Relaxed structures from a DFT study of interstitial Al in CeO2 (Fm-3m)

They can include metastable forms and reference structures, such as a clean host or a free molecule. Learned potentials proposed many of the starting structures, and made any amorphous part.

A periodic cell (AlCe20O40, charge +3), relaxed in r2SCAN:
61
Lattice="-2.7188 5.4377 8.1565 8.1565 5.4377 2.7188 -8.1565 5.4377 -2.7188" pbc="T T T"
O -6.741 6.757 -1.298
Ce -2.719 2.692 -0.003
Ce -5.395 5.404 -0.041
Ce -0.04 5.405 0.032
Ce -2.721 8.19 -0.002
O 1.327 4.041 1.295
O -4.073 4.08 1.292
O -4.152 6.779 1.345
O 1.305 6.757 1.291
O -1.313 9.518 1.347
O -1.369 4.103 1.432
O 4.031 4.081 1.368
O -1.422 6.8 1.35
O 4.053 6.814 1.439
O -3.99 9.508 1.385
O 1.394 9.477 1.415
O -7.085 7.108 1.668
Ce 0.015 2.696 2.528
Ce 2.716 5.421 2.748
Ce -2.76 5.475 2.671
Al -8.165 8.133 2.711
Ce -5.256 8.189 2.721
Ce -0.031 8.155 2.687
Ce -2.679 10.901 2.729
O -7.121 9.184 3.768
O 1.471 4.19 3.999
O -4.028 6.84 4.041
O 6.823 6.813 3.993
O -1.412 12.126 3.979
O -1.376 6.684 4.053
O 4.094 6.798 4.122
O 1.344 6.912 4.067
O -1.369 9.395 4.09
O -9.628 9.627 4.146
O -4.145 9.559 4.131
O 1.383 9.618 4.062
O -4.129 12.276 4.111
O -1.039 3.758 4.373
Ce 0.001 5.626 5.436
Ce 2.751 8.15 5.403
Ce 0.002 10.665 5.439
Ce -2.907 13.627 5.428
Ce -2.747 8.152 5.468
Ce -5.398 10.914 5.481
O -1.076 12.544 6.486
O -4.091 6.8 6.749
O -6.786 9.54 6.716
O 4.144 9.56 6.74
O 1.377 6.678 6.816
O -1.342 6.911 6.801
O 1.37 9.388 6.778
O -1.381 9.617 6.81
O -6.734 12.237 6.802
O -4.006 12.217 6.808
O -4.083 9.518 6.856
O 1.412 12.108 6.898
Ce -2.712 5.421 8.122
Ce 2.682 10.895 8.146
Ce 0.035 8.152 8.182
Ce -0.012 13.571 8.334
O 3.991 9.507 9.489

A periodic cell (AlCe20O40, charge +3), relaxed in r2SCAN:
61
Lattice="-2.7188 5.4377 8.1565 8.1565 5.4377 2.7188 -8.1565 5.4377 -2.7188" pbc="T T T"
O -6.356 6.328 -1.825
O -3.915 6.873 -1.281
Ce -2.663 2.664 -0.002
Ce 0.002 5.383 0
Ce -2.71 8.126 -0.029
Ce -5.407 5.443 0.111
O -4.045 4.039 1.25
O -6.828 6.819 1.229
O 1.393 6.595 1.349
O -1.349 6.774 1.271
O -1.409 9.527 1.301
O 1.363 3.867 1.354
O -1.356 4.06 1.378
O -4.099 6.776 1.411
O 1.29 9.3 1.358
O -4.106 9.494 1.354
Ce 0.022 8.157 2.643
Ce -0.048 2.744 2.743
Ce 2.782 5.383 2.721
Ce -2.717 5.458 2.667
Ce -5.449 8.172 2.734
Ce -2.69 10.841 2.685
O -1.331 6.787 3.931
O 1.347 4.099 4.028
O 4.171 6.773 4.049
O -1.307 9.512 4.029
O -4.114 12.258 4.04
O -1.365 4.062 4.101
O -4.069 6.793 4.08
O 1.432 6.823 4.097
O 6.93 6.802 4.054
O -6.771 9.45 4.069
O -4.01 9.522 4.059
O 1.411 9.539 4.082
O -1.396 12.228 4.052
O -9.234 9.766 4.284
Ce -0.001 5.484 5.182
Al -8.012 10.69 5.281
Ce -2.683 8.129 5.393
Ce 2.784 8.174 5.365
Ce -0.006 10.84 5.369
Ce -5.192 10.873 5.44
Ce -2.71 13.563 5.379
O -7.044 9.768 6.522
O -1.419 6.878 6.59
O 1.405 9.39 6.74
O 4.103 9.513 6.703
O 1.369 12.117 6.739
O -3.956 12.188 6.738
O -4.118 6.749 6.791
O -4.108 9.459 6.819
O -1.336 9.584 6.779
O -1.339 12.284 6.751
O 1.109 6.488 7.05
Ce 0.036 8.271 8.112
Ce 2.767 10.85 8.094
Ce -0.004 13.313 8.154
O 4.168 9.467 9.423
O 1.391 9.589 9.469
O 1.39 12.285 9.513
Ce 5.315 10.842 10.813

A periodic cell (AlCe39O78, charge +3), relaxed in r2SCAN:
118
Lattice="-8.1565 5.4377 8.1565 -8.1565 -8.1565 5.4377 8.1565 5.4377 8.1565" pbc="T T T"
O -1.352 -1.384 1.352
Ce -2.655 -0.066 2.651
O -1.441 1.329 4.042
O -4.079 -4.083 4.076
O -1.341 -1.379 4.052
O -4.049 -1.302 4.051
O 1.316 1.361 4.068
O -4.391 1.67 4.391
Ce -2.711 -2.739 5.431
Ce -5.436 -0.208 5.442
Ce 0.022 -0.01 5.425
Al -5.443 2.704 5.434
Ce -2.518 2.721 5.433
Ce 2.718 2.717 5.438
Ce -5.443 -5.414 5.452
O -6.486 1.671 6.487
O -4.403 3.754 6.476
O -6.771 -6.783 6.786
O -6.801 -4.05 6.798
O -4.089 -4.104 6.803
O -4.096 -1.449 6.785
O -1.369 -1.352 6.773
O -6.828 -1.285 6.829
O -1.267 1.383 6.777
O 1.406 1.362 6.794
O -1.446 4.107 6.831
O 1.313 4.074 6.806
O 4.025 4.074 6.794
O -3.98 1.249 6.9
O -6.914 4.181 6.893
Ce -8.136 -5.439 8.128
Ce 2.717 5.405 8.141
Ce -5.436 -2.737 8.187
Ce -8.22 -0.068 8.22
Ce -2.733 0.017 8.157
Ce 0.018 2.716 8.182
Ce -5.438 2.719 8.357
O -4.046 4.108 9.436
O -9.416 -4.104 9.533
O -6.746 -4.085 9.518
O -4.032 -4.07 9.519
O -9.525 -1.369 9.539
O -6.821 -1.376 9.528
O -4.105 -1.35 9.533
O -1.382 -1.337 9.486
O -9.535 1.333 9.533
O -6.827 1.33 9.454
O 1.355 1.325 9.512
O -1.366 1.39 9.516
O -1.335 4.105 9.538
O 1.386 4.059 9.527
O 4.103 4.064 9.501
O -4.097 1.384 9.593
O -6.777 4.065 9.597
Ce -8.132 -2.712 10.887
Ce -2.74 -2.693 10.876
Ce -10.868 0.013 10.879
Ce -5.432 -0.018 10.903
Ce -0.021 0.017 10.868
Ce -8.165 2.711 10.89
Ce -2.696 2.723 10.894
Ce 2.712 2.688 10.858
Ce 0.015 5.435 10.895
Ce -5.439 5.467 10.889
O 1.259 6.689 12.138
O -6.787 -1.366 12.214
O -1.354 -1.36 12.203
O -9.516 1.358 12.233
O -6.794 1.358 12.233
O -4.066 1.358 12.234
O -1.358 1.357 12.233
O 1.347 1.356 12.234
O -4.075 4.08 12.201
O -4.127 6.798 12.238
O -12.204 -1.43 12.26
O -4.074 -1.364 12.265
O -9.496 -1.341 12.259
O 1.378 3.997 12.259
O -6.788 4.082 12.253
O -1.354 4.077 12.265
O -1.452 6.815 12.258
Ce -8.164 0.005 13.577
Ce -2.697 -0.007 13.573
Ce -5.432 2.733 13.564
Ce -0.022 2.696 13.599
Ce -2.739 5.41 13.591
Ce -0.205 8.158 13.597
Ce -10.809 -2.655 13.663
O -1.337 -1.388 14.929
O -6.777 -1.349 14.871
O -4.098 1.333 14.875
O -9.534 1.383 14.934
O -6.821 4.091 14.938
O -4.105 4.065 14.935
O -4.035 6.786 14.948
O -1.459 9.496 14.93
O -4.047 -1.393 15.032
O -12.208 -1.349 14.967
O -9.506 -1.337 14.963
O -1.366 1.327 14.951
O -6.827 1.385 15.016
O -1.38 4.056 14.98
O -1.281 6.761 14.983
Ce -5.437 -0.005 16.109
Ce -8.222 2.786 16.247
Ce -10.898 0.01 16.304
Ce -2.73 2.701 16.31
Ce -5.437 5.45 16.281
Ce -2.744 8.143 16.322
O -9.434 1.395 17.645
O -3.963 1.462 17.57
O -6.83 3.995 17.64
O -4.098 4.16 17.682
O -4.09 6.816 17.666
O -6.476 1.038 17.984
Ce -5.437 2.914 19.027
O -6.776 4.154 20.365
Ce -8.145 2.719 21.731

A periodic cell (AlCe20O40, charge +3), relaxed in HSE06:
61
Lattice="-2.7188 5.4377 8.1565 8.1565 5.4377 2.7188 -8.1565 5.4377 -2.7188" pbc="T T T"
O -6.738 6.727 -1.285
Ce -5.377 5.373 -0.068
Ce -2.717 2.683 -0.002
Ce -2.719 8.194 -0.003
Ce -0.061 5.373 0.063
O 1.308 3.991 1.297
O -4.075 4.055 1.273
O 1.301 6.727 1.279
O -4.179 6.761 1.342
O 4.02 4.097 1.364
O -1.441 6.822 1.353
O 1.411 9.428 1.415
O -3.98 9.474 1.383
O -1.301 9.534 1.351
O -1.373 4.116 1.459
O 4.054 6.841 1.453
O -7.097 7.141 1.683
Ce 0.007 2.677 2.523
Ce -2.785 5.503 2.654
Al -8.158 8.147 2.716
Ce -5.247 8.202 2.72
Ce -0.038 8.155 2.683
Ce -2.677 10.899 2.724
Ce 2.713 5.416 2.754
O -7.127 9.164 3.77
O -1.429 12.063 3.945
O 1.494 4.248 3.998
O 6.822 6.841 3.979
O -4.023 6.885 4.024
O -1.377 6.64 4.051
O 4.086 6.78 4.133
O 1.333 6.955 4.076
O -1.36 9.354 4.101
O -4.156 9.586 4.134
O 1.383 9.667 4.059
O -4.134 12.322 4.126
O -9.651 9.685 4.152
O -1.029 3.728 4.38
Ce 0 5.641 5.434
Ce 2.754 8.154 5.396
Ce 0 10.662 5.435
Ce -2.912 13.64 5.43
Ce -2.752 8.153 5.474
Ce -5.37 10.942 5.497
O -1.06 12.579 6.469
O -4.086 6.78 6.737
O -6.783 9.554 6.691
O 4.157 9.586 6.736
O 1.377 6.639 6.819
O -1.331 6.955 6.794
O 1.36 9.353 6.767
O -1.384 9.667 6.811
O -3.977 12.198 6.809
O -6.716 12.259 6.798
O -4.081 9.492 6.876
O 1.429 12.059 6.926
Ce -2.713 5.416 8.115
Ce 2.679 10.896 8.147
Ce 0.039 8.156 8.188
Ce -0.008 13.552 8.344
O 3.981 9.474 9.488

A periodic cell (AlCe20O40, charge +2, net moment 1 μB), relaxed in HSE06:
61
Lattice="-2.7188 5.4377 8.1565 8.1565 5.4377 2.7188 -8.1565 5.4377 -2.7188" pbc="T T T"
O -6.807 6.793 -1.384
Ce -2.735 2.7 0.002
Ce -5.41 5.413 -0.038
Ce -2.715 8.2 0.009
Ce -0.047 5.389 0.061
O -4.033 4.011 1.349
O 1.325 4.016 1.294
O 1.318 6.721 1.282
O -1.406 6.824 1.348
O 4.023 4.119 1.376
O -4.094 6.819 1.4
O 1.344 9.392 1.368
O -3.993 9.492 1.387
O -1.328 9.549 1.358
O -1.351 4.131 1.452
O 4.053 6.847 1.454
O -7.076 7.106 1.658
Ce 0.01 2.689 2.5
Ce -2.779 5.496 2.661
Al -8.147 8.117 2.684
Ce -5.236 8.199 2.728
Ce -0.034 8.15 2.68
Ce -2.684 10.904 2.724
Ce 2.71 5.414 2.753
O -7.141 9.149 3.746
O -1.414 12.05 3.949
O 1.487 4.208 3.985
O -1.377 6.631 4.04
O 6.792 6.849 3.989
O 4.068 6.769 4.132
O -4.026 6.883 4.055
O 1.336 6.909 4.065
O -1.393 9.348 4.097
O -4.168 9.587 4.137
O 1.316 9.563 4.112
O -9.66 9.706 4.122
O -4.126 12.326 4.127
O -1.032 3.713 4.369
Ce -0.001 5.626 5.427
Ce 2.751 8.143 5.399
Ce -0.002 10.641 5.429
Ce -2.909 13.648 5.439
Ce -2.756 8.152 5.478
Ce -5.374 10.948 5.514
O -1.056 12.582 6.466
O -6.744 9.526 6.644
O 1.378 6.626 6.806
O -4.088 6.785 6.752
O -1.325 6.959 6.757
O 1.371 9.353 6.792
O 4.155 9.595 6.769
O -1.374 9.662 6.81
O -3.958 12.203 6.812
O -6.676 12.323 6.761
O -4.064 9.5 6.883
O 1.434 12.055 6.915
Ce -2.721 5.423 8.115
Ce 0.042 8.159 8.181
Ce 2.674 10.902 8.157
Ce -0.008 13.57 8.342
O 3.982 9.48 9.501

A periodic cell (AlCe20O40, charge +3), relaxed in DD-RSH-CAM:
61
Lattice="-2.7188 5.4377 8.1565 8.1565 5.4377 2.7188 -8.1565 5.4377 -2.7188" pbc="T T T"
O -6.756 6.693 -1.284
Ce -5.376 5.358 -0.08
Ce -2.718 2.675 -0.002
Ce -2.718 8.198 -0.004
Ce -0.06 5.357 0.074
O -4.071 4.008 1.277
O 1.32 3.955 1.302
O 1.319 6.693 1.28
O -1.438 6.867 1.349
O 4.027 4.148 1.354
O -4.184 6.723 1.354
O 4.071 6.884 1.439
O -3.994 9.428 1.364
O 1.4 9.393 1.41
O -1.308 9.586 1.359
O -1.36 4.154 1.464
O -7.099 7.174 1.685
Ce 0.003 2.673 2.524
Ce -2.797 5.517 2.654
Al -8.156 8.152 2.716
Ce -5.245 8.203 2.718
Ce -0.042 8.157 2.684
Ce -2.678 10.896 2.723
Ce 2.713 5.417 2.755
O -7.126 9.136 3.771
O 1.483 4.294 4.021
O -1.384 6.606 4.043
O -4.027 6.92 4.035
O 6.806 6.885 3.993
O -1.41 12.015 3.952
O 4.075 6.726 4.126
O 1.327 6.994 4.083
O -1.352 9.316 4.107
O -4.156 9.62 4.116
O -9.641 9.732 4.129
O 1.392 9.703 4.052
O -4.13 12.357 4.115
O -1.03 3.697 4.38
Ce 0 5.64 5.435
Ce 2.752 8.153 5.393
Ce 0.001 10.669 5.435
Ce -2.912 13.641 5.434
Ce -2.751 8.154 5.478
Ce -5.36 10.954 5.496
O -1.058 12.612 6.467
O -4.076 6.727 6.743
O -6.796 9.591 6.688
O 1.384 6.606 6.827
O -1.326 6.995 6.786
O 1.352 9.316 6.761
O 4.157 9.62 6.754
O -1.393 9.704 6.816
O -3.972 12.158 6.796
O -6.718 12.306 6.801
O -4.086 9.445 6.874
O 1.409 12.016 6.919
Ce -2.712 5.418 8.114
Ce 2.679 10.895 8.146
Ce 0.042 8.157 8.186
Ce -0.003 13.548 8.346
O 3.995 9.428 9.505

A periodic cell (AlCe20O40, charge +2, net moment 1 μB), relaxed in DD-RSH-CAM:
61
Lattice="-2.7188 5.4377 8.1565 8.1565 5.4377 2.7188 -8.1565 5.4377 -2.7188" pbc="T T T"
O -6.826 6.763 -1.395
Ce -2.738 2.696 -0.005
Ce -5.416 5.41 -0.042
Ce -2.718 8.209 0.012
Ce -0.049 5.379 0.076
O -4.033 3.978 1.346
O 1.331 3.983 1.297
O 1.332 6.692 1.282
O -1.403 6.87 1.34
O 4.028 4.169 1.365
O -4.091 6.788 1.417
O 4.065 6.887 1.441
O 1.332 9.366 1.359
O -4.002 9.454 1.372
O -1.333 9.599 1.368
O -1.338 4.169 1.463
O -7.072 7.129 1.659
Ce 0.01 2.682 2.498
Ce -2.789 5.514 2.665
Al -8.148 8.107 2.682
Ce -5.235 8.21 2.727
Ce -0.032 8.151 2.686
Ce -2.679 10.905 2.732
Ce 2.706 5.416 2.756
O -7.148 9.117 3.739
O 1.475 4.241 3.998
O -1.38 6.592 4.032
O 6.768 6.897 4.005
O -1.386 12.002 3.962
O 4.061 6.723 4.128
O -4.031 6.922 4.065
O 1.332 6.93 4.075
O -1.388 9.309 4.104
O -4.175 9.623 4.122
O 1.316 9.57 4.115
O -9.659 9.754 4.103
O -4.113 12.364 4.119
O -1.029 3.678 4.369
Ce -0.006 5.614 5.431
Ce 2.749 8.139 5.392
Ce -0.001 10.639 5.433
Ce -2.905 13.658 5.445
Ce -2.757 8.152 5.482
Ce -5.362 10.963 5.517
O -1.059 12.612 6.466
O -6.744 9.552 6.614
O -1.315 7.001 6.743
O 1.387 6.587 6.811
O -4.082 6.738 6.758
O 1.369 9.314 6.793
O 4.16 9.631 6.786
O -1.381 9.698 6.819
O -3.951 12.169 6.802
O -6.677 12.368 6.764
O -4.063 9.459 6.885
O 1.415 12.013 6.904
Ce 0.045 8.157 8.18
Ce 2.673 10.903 8.152
Ce -0.006 13.569 8.339
O 3.992 9.437 9.514
Ce 5.431 10.864 10.836
